Crystal record: PtTaS2Te2 (P3m1)

PtTaS2Te2 was derived from ZrTaS2Te2 (P3m1; itself made from ZrTaTe4 by substitution) by replacing Zr by Pt.

r2SCAN+D3(BJ): meta-GGA DFT (VASP), gave the structure
HSE06+D3(BJ): hybrid DFT (VASP), at the r2SCAN+D3(BJ) geometry
rev-vdW-DF2: plane-wave DFT (VASP), relaxed for itself
vdW-DF2: plane-wave DFT (VASP), relaxed for itself

Computing times, on virtual CPUs of a shared Intel Xeon server
Method | k-points | One run
r2SCAN+D3(BJ) (VASP) | 11×11×3 | not given
r2SCAN+D3(BJ) (GPAW) | 11×11×3 | 1.9 min on 6 CPUs
rev-vdW-DF2 (VASP) | 11×11×3 | not given
vdW-DF2 (VASP) | 11×11×3 | not given
HSE06+D3(BJ) (VASP) | 12×12×4 | not given
One run is the wall time to compute the 6-atom cell from scratch, at fixed geometry with those k-points, plus any analysis of its bands, orbitals and charges, which differs between methods. HSE06+D3(BJ) (VASP) takes its exact exchange from every second k-point along each axis.

The formation energy's elemental references include the S8 molecule. HSE06+D3(BJ) tends to make a metal's bands too wide and its moments too large, so a GGA is often nearer to measurement. vdW-DF2 is the second nonlocal van der Waals functional, made for molecules. The density of states is a broadened average over interpolated bands, and can be 20% or more from the value at the Fermi level itself.

Property | r2SCAN+D3(BJ) | HSE06+D3(BJ) | rev-vdW-DF2 | vdW-DF2
Formation energy (eV/atom) | −0.556 | n/a | −0.493 | −0.465
Volume per atom (Å³) | 23.04 | n/a | 22.83 | 26.45
Density of states at E_F (states/eV per atom) | 0.52 | 0.38 | 0.58 | 0.60

It has no band gap in r2SCAN+D3(BJ), and the states at the Fermi level are mainly Ta d. It has none in HSE06+D3(BJ) either.

The crystal is trigonal (P3m1). Its primitive cell in fractional coordinates:
a, b, c = 3.658, 3.658, 11.927 Å; α, β, γ = 90°, 90°, 120°
S 0.3333 0.6667 0.8746
S 0.3333 0.6667 0.3869
Pt 0 0 0.4908
Te 0.6667 0.3333 0.6179
Te 0.6667 0.3333 0.1425
Ta 0 0 0.9874